Relaxed structures: Ti5Mo4Al

In Ti5Mo4Al, every Mo atom was replaced by Co, Rh, Ag or Ir. Each began in the structure of Ti5Mo4Al, and the atoms and the lattice relaxed within its symmetry.

Ti5Mo4Al (P4/mmm), relaxed in LDA (our DFT code):
{"group": "P4/mmm", "cell": {"a": 3.148, "c": 15.198}, "sites": [["Al", "1d", 0.5, 0.5, 0.5], ["Mo", "2h", 0.5, 0.5, 0.0989], ["Mo", "2h", 0.5, 0.5, 0.3022], ["Ti", "1a", 0, 0, 0], ["Ti", "2g", 0, 0, 0.2014], ["Ti", "2g", 0, 0, 0.3928]]}

Ti5Mo4Al (P4/mmm), relaxed in r2SCAN-L (VASP):
{"group": "P4/mmm", "cell": {"a": 3.211, "c": 15.481}, "sites": [["Al", "1d", 0.5, 0.5, 0.5], ["Mo", "2h", 0.5, 0.5, 0.0993], ["Mo", "2h", 0.5, 0.5, 0.3034], ["Ti", "1a", 0, 0, 0], ["Ti", "2g", 0, 0, 0.202], ["Ti", "2g", 0, 0, 0.3942]]}

Ti5Mo4Al (P4/mmm), relaxed in HSE06 (our DFT code):
{"group": "P4/mmm", "cell": {"a": 3.221, "c": 15.21}, "sites": [["Al", "1d", 0.5, 0.5, 0.5], ["Mo", "2h", 0.5, 0.5, 0.0965], ["Mo", "2h", 0.5, 0.5, 0.3027], ["Ti", "1a", 0, 0, 0], ["Ti", "2g", 0, 0, 0.2002], ["Ti", "2g", 0, 0, 0.3907]]}

Ti5Co4Al (P4/mmm), spin-polarized, relaxed in r2SCAN (VASP):
{"group": "P4/mmm", "cell": {"a": 2.998, "c": 15.475}, "sites": [["Al", "1d", 0.5, 0.5, 0.5], ["Co", "2h", 0.5, 0.5, 0.0956], ["Co", "2h", 0.5, 0.5, 0.2882], ["Ti", "1a", 0, 0, 0], ["Ti", "2g", 0, 0, 0.1925], ["Ti", "2g", 0, 0, 0.3849]]}

Ti5Co4Al (P4/mmm), spin-polarized, relaxed in PBEsol (VASP):
{"group": "P4/mmm", "cell": {"a": 2.883, "c": 16.03}, "sites": [["Al", "1d", 0.5, 0.5, 0.5], ["Co", "2h", 0.5, 0.5, 0.0935], ["Co", "2h", 0.5, 0.5, 0.2767], ["Ti", "1a", 0, 0, 0], ["Ti", "2g", 0, 0, 0.1872], ["Ti", "2g", 0, 0, 0.3764]]}

Ti5Co4Al (P4/mmm), spin-polarized, relaxed in LDA (our DFT code) (doubtful):
{"group": "P4/mmm", "cell": {"a": 2.81, "c": 16.295}, "sites": [["Al", "1d", 0.5, 0.5, 0.5], ["Co", "2h", 0.5, 0.5, 0.0958], ["Co", "2h", 0.5, 0.5, 0.2775], ["Ti", "1a", 0, 0, 0], ["Ti", "2g", 0, 0, 0.188], ["Ti", "2g", 0, 0, 0.3767]]}

Ti5Co4Al (P4/mmm), spin-polarized, relaxed in r2SCAN+rVV10 (our DFT code):
{"group": "P4/mmm", "cell": {"a": 2.989, "c": 15.439}, "sites": [["Al", "1d", 0.5, 0.5, 0.5], ["Co", "2h", 0.5, 0.5, 0.0955], ["Co", "2h", 0.5, 0.5, 0.288], ["Ti", "1a", 0, 0, 0], ["Ti", "2g", 0, 0, 0.1923], ["Ti", "2g", 0, 0, 0.3846]]}

Ti5Rh4Al (P4/mmm), unstable to distortion according to a learned potential, relaxed in PBEsol (VASP):
{"group": "P4/mmm", "cell": {"a": 3.173, "c": 14.602}, "sites": [["Al", "1d", 0.5, 0.5, 0.5], ["Rh", "2h", 0.5, 0.5, 0.0993], ["Rh", "2h", 0.5, 0.5, 0.2989], ["Ti", "1a", 0, 0, 0], ["Ti", "2g", 0, 0, 0.1978], ["Ti", "2g", 0, 0, 0.3932]]}

Ti5Rh4Al (P4/mmm), unstable to distortion according to a learned potential, relaxed in LDA (our DFT code):
{"group": "P4/mmm", "cell": {"a": 3.148, "c": 14.45}, "sites": [["Al", "1d", 0.5, 0.5, 0.5], ["Rh", "2h", 0.5, 0.5, 0.0994], ["Rh", "2h", 0.5, 0.5, 0.299], ["Ti", "1a", 0, 0, 0], ["Ti", "2g", 0, 0, 0.1977], ["Ti", "2g", 0, 0, 0.3931]]}

Ti5Rh4Al (P4/mmm), unstable to distortion according to a learned potential, relaxed in r2SCAN+rVV10 (our DFT code):
{"group": "P4/mmm", "cell": {"a": 3.185, "c": 14.652}, "sites": [["Al", "1d", 0.5, 0.5, 0.5], ["Rh", "2h", 0.5, 0.5, 0.0995], ["Rh", "2h", 0.5, 0.5, 0.2995], ["Ti", "1a", 0, 0, 0], ["Ti", "2g", 0, 0, 0.1983], ["Ti", "2g", 0, 0, 0.3941]]}

Ti5Rh4Al (P4/mmm), unstable to distortion according to a learned potential, relaxed in HSE06 (our DFT code):
{"group": "P4/mmm", "cell": {"a": 3.199, "c": 14.496}, "sites": [["Al", "1d", 0.5, 0.5, 0.5], ["Rh", "2h", 0.5, 0.5, 0.0997], ["Rh", "2h", 0.5, 0.5, 0.3001], ["Ti", "1a", 0, 0, 0], ["Ti", "2g", 0, 0, 0.1995], ["Ti", "2g", 0, 0, 0.3955]]}

Ti5Ir4Al (P4/mmm), unstable to distortion according to a learned potential, relaxed in PBEsol (VASP):
{"group": "P4/mmm", "cell": {"a": 3.211, "c": 14.402}, "sites": [["Al", "1d", 0.5, 0.5, 0.5], ["Ir", "2h", 0.5, 0.5, 0.0999], ["Ir", "2h", 0.5, 0.5, 0.3004], ["Ti", "1a", 0, 0, 0], ["Ti", "2g", 0, 0, 0.1979], ["Ti", "2g", 0, 0, 0.3946]]}

Ti5Ir4Al (P4/mmm), unstable to distortion according to a learned potential, relaxed in LDA (our DFT code):
{"group": "P4/mmm", "cell": {"a": 3.189, "c": 14.267}, "sites": [["Al", "1d", 0.5, 0.5, 0.5], ["Ir", "2h", 0.5, 0.5, 0.1], ["Ir", "2h", 0.5, 0.5, 0.3006], ["Ti", "1a", 0, 0, 0], ["Ti", "2g", 0, 0, 0.1979], ["Ti", "2g", 0, 0, 0.3947]]}

Ti5Ir4Al (P4/mmm), unstable to distortion according to a learned potential, relaxed in r2SCAN-L (VASP):
{"group": "P4/mmm", "cell": {"a": 3.244, "c": 14.495}, "sites": [["Al", "1d", 0.5, 0.5, 0.5], ["Ir", "2h", 0.5, 0.5, 0.1004], ["Ir", "2h", 0.5, 0.5, 0.3019], ["Ti", "1a", 0, 0, 0], ["Ti", "2g", 0, 0, 0.1983], ["Ti", "2g", 0, 0, 0.3962]]}

Ti5Ir4Al (P4/mmm), unstable to distortion according to a learned potential, relaxed in r2SCAN+rVV10 (our DFT code):
{"group": "P4/mmm", "cell": {"a": 3.221, "c": 14.453}, "sites": [["Al", "1d", 0.5, 0.5, 0.5], ["Ir", "2h", 0.5, 0.5, 0.1], ["Ir", "2h", 0.5, 0.5, 0.3007], ["Ti", "1a", 0, 0, 0], ["Ti", "2g", 0, 0, 0.1984], ["Ti", "2g", 0, 0, 0.3953]]}

Ti5Ir4Al (P4/mmm), unstable to distortion according to a learned potential, relaxed in HSE06 (our DFT code):
{"group": "P4/mmm", "cell": {"a": 3.226, "c": 14.389}, "sites": [["Al", "1d", 0.5, 0.5, 0.5], ["Ir", "2h", 0.5, 0.5, 0.1001], ["Ir", "2h", 0.5, 0.5, 0.301], ["Ti", "1a", 0, 0, 0], ["Ti", "2g", 0, 0, 0.1994], ["Ti", "2g", 0, 0, 0.3965]]}

Ti5Rh4Al (P4/mmm), held on the lattice of Ti5Mo4Al, relaxed in r2SCAN (VASP):
{"group": "P4/mmm", "cell": {"a": 3.207, "c": 15.471}, "sites": [["Al", "1d", 0.5, 0.5, 0.5], ["Rh", "2h", 0.5, 0.5, 0.098], ["Rh", "2h", 0.5, 0.5, 0.2955], ["Ti", "1a", 0, 0, 0], ["Ti", "2g", 0, 0, 0.1965], ["Ti", "2g", 0, 0, 0.3895]]}

Ti5Rh4Al (P4/mmm), held on the lattice of Ti5Mo4Al, relaxed in PBEsol (VASP):
{"group": "P4/mmm", "cell": {"a": 3.174, "c": 15.355}, "sites": [["Al", "1d", 0.5, 0.5, 0.5], ["Rh", "2h", 0.5, 0.5, 0.0977], ["Rh", "2h", 0.5, 0.5, 0.2944], ["Ti", "1a", 0, 0, 0], ["Ti", "2g", 0, 0, 0.1958], ["Ti", "2g", 0, 0, 0.3883]]}

Ti5Rh4Al (P4/mmm), held on the lattice of Ti5Mo4Al, relaxed in LDA (our DFT code):
{"group": "P4/mmm", "cell": {"a": 3.148, "c": 15.197}, "sites": [["Al", "1d", 0.5, 0.5, 0.5], ["Rh", "2h", 0.5, 0.5, 0.0977], ["Rh", "2h", 0.5, 0.5, 0.2944], ["Ti", "1a", 0, 0, 0], ["Ti", "2g", 0, 0, 0.1958], ["Ti", "2g", 0, 0, 0.3883]]}

Ti5Rh4Al (P4/mmm), held on the lattice of Ti5Mo4Al, relaxed in r2SCAN+rVV10 (our DFT code):
{"group": "P4/mmm", "cell": {"a": 3.195, "c": 15.433}, "sites": [["Al", "1d", 0.5, 0.5, 0.5], ["Rh", "2h", 0.5, 0.5, 0.0977], ["Rh", "2h", 0.5, 0.5, 0.2946], ["Ti", "1a", 0, 0, 0], ["Ti", "2g", 0, 0, 0.1962], ["Ti", "2g", 0, 0, 0.389]]}

Ti5Rh4Al (P4/mmm), held on the lattice of Ti5Mo4Al, relaxed in HSE06 (our DFT code):
{"group": "P4/mmm", "cell": {"a": 3.221, "c": 15.209}, "sites": [["Al", "1d", 0.5, 0.5, 0.5], ["Rh", "2h", 0.5, 0.5, 0.0979], ["Rh", "2h", 0.5, 0.5, 0.2958], ["Ti", "1a", 0, 0, 0], ["Ti", "2g", 0, 0, 0.1981], ["Ti", "2g", 0, 0, 0.3916]]}
